Relaxed structures: Ba2ScTaO6

One point defect at a time was put into Ba2ScTaO6: O vacancy (next to 2 Sc); Ba vacancy; Cu interstitial. The perfect cell has 30 atoms. Its lattice was held, and the atoms relaxed.

A neutral O vacancy (next to 2 Sc) in Ba2ScTaO6 (P4/mmm), 30-atom cell, spin-polarized, relaxed in PBE (Quantum ESPRESSO):
{"group": "P2/m", "cell": {"a": 5.843, "b": 8.402, "c": 9.239, "beta": 108.43}, "sites": [["Ba", "2l", 0.5, 0.2593, 0.5], ["Ba", "4o", 0.1623, 0.2582, 0.831], ["O", "1a", 0, 0, 0], ["O", "1b", 0, 0.5, 0], ["O", "1d", 0.5, 0, 0], ["O", "2k", 0, 0.236, 0.5], ["O", "2m", 0.167, 0, 0.3326], ["O", "2m", 0.3332, 0, 0.6666], ["O", "2n", 0.1854, 0.5, 0.3425], ["O", "2n", 0.3233, 0.5, 0.6823], ["O", "4o", 0.3366, 0.2375, 0.1636], ["Sc", "1f", 0, 0.5, 0.5], ["Sc", "2n", 0.3276, 0.5, 0.1755], ["Ta", "1c", 0, 0, 0.5], ["Ta", "2m", 0.3342, 0, 0.1655]]}

A neutral Ba vacancy in Ba2ScTaO6 (P4/mmm), 30-atom cell, relaxed in PBE (Quantum ESPRESSO):
{"group": "Cmm2", "cell": {"a": 5.843, "b": 17.529, "c": 8.402}, "sites": [["Ba", "2a", 0, 0, 0.2702], ["Ba", "4e", 0, 0.3321, 0.2593], ["Ba", "4e", 0, 0.3361, 0.7416], ["O", "2b", 0, 0.5, 0.2318], ["O", "2b", 0, 0.5, 0.7665], ["O", "4c", 0.25, 0.25, 0.0011], ["O", "4c", 0.25, 0.25, 0.5005], ["O", "4e", 0, 0.1673, 0.234], ["O", "4e", 0, 0.1721, 0.7656], ["O", "8f", 0.2412, 0.4139, 0.4907], ["O", "8f", 0.2458, 0.4148, 0.0029], ["Sc", "2b", 0, 0.5, 0.5131], ["Sc", "4e", 0, 0.1642, 0.5091], ["Ta", "2b", 0, 0.5, 0.9967], ["Ta", "4e", 0, 0.1639, 0.9981]]}

A neutral Cu interstitial in Ba2ScTaO6 (P4/mmm), 30-atom cell, relaxed in PBE (Quantum ESPRESSO):
31
Lattice="4.1317 0 4.1317 0 8.4021 0 -8.2634 0 4.1317" pbc="T T T"
Ba -1.989 2.181 1.801
O 0.067 4.183 1.768
O 0.067 8.333 1.768
Ba -1.95 6.19 2.237
O 2.132 0.147 3.834
O -4.065 1.934 3.834
O -0.021 1.932 3.833
O 2.132 3.848 3.834
Sc -4.065 4.098 3.834
O -6.14 4.163 3.754
Cu 2.133 5.793 3.834
O -4.065 6.379 3.834
O -6.148 8.312 3.773
Ta -4.065 8.378 3.834
Ta 0.113 0.005 3.861
Sc 0.066 4.074 3.859
O -1.99 4.163 3.914
O 0.214 6.369 3.885
O -1.982 8.312 3.895
Ba -6.181 6.189 5.432
Ba -6.141 2.181 5.867
Ba -1.999 2.164 5.9
O -4.123 4.144 5.887
O 0.124 4.144 5.913
Ba -1.999 6.088 5.9
O -4.112 8.376 5.889
O 0.113 8.376 5.911
Ta -4.112 0.005 7.939
Sc -4.064 4.074 7.941
O -4.212 6.369 7.915
O -3.977 1.932 7.967
